Relaxed structures: RbSnTe2

In RbSnTe2, every Sn atom was replaced by Si, Ge or Pb. Each began in the structure of RbSnTe2, and the atoms and the lattice relaxed within its symmetry.

RbSiTe2 (I4/mcm), unstable to distortion according to a learned potential, relaxed in PBEsol (GPAW):
{"group": "I4/mcm", "cell": {"a": 8.648, "c": 6.894}, "sites": [["Rb", "4a", 0, 0, 0.25], ["Si", "4b", 0, 0.5, 0.25], ["Te", "8h", 0.1667, 0.3333, 0]]}

RbGeTe2 (I4/mcm), unstable to distortion according to a learned potential, relaxed in PBEsol (GPAW):
{"group": "I4/mcm", "cell": {"a": 8.672, "c": 7.003}, "sites": [["Ge", "4b", 0, 0.5, 0.25], ["Rb", "4a", 0, 0, 0.25], ["Te", "8h", 0.1724, 0.3276, 0]]}

RbPbTe2 (I4/mcm), unstable to distortion according to a learned potential, relaxed in PBEsol (GPAW):
{"group": "I4/mcm", "cell": {"a": 8.734, "c": 7.53}, "sites": [["Pb", "4b", 0, 0.5, 0.25], ["Rb", "4a", 0, 0, 0.25], ["Te", "8h", 0.1906, 0.3094, 0.5]]}

RbGeTe2 (I4/mcm), held on the lattice of RbSnTe2, relaxed in r2SCAN (VASP):
{"group": "I4/mcm", "cell": {"a": 8.938, "c": 7.541}, "sites": [["Ge", "4b", 0, 0.5, 0.25], ["Rb", "4a", 0, 0, 0.25], ["Te", "8h", 0.1644, 0.3356, 0.5]]}

RbGeTe2 (I4/mcm), held on the lattice of RbSnTe2, relaxed in PBEsol (GPAW):
{"group": "I4/mcm", "cell": {"a": 8.699, "c": 7.435}, "sites": [["Ge", "4b", 0, 0.5, 0.25], ["Rb", "4a", 0, 0, 0.25], ["Te", "8h", 0.1685, 0.3315, 0.5]]}
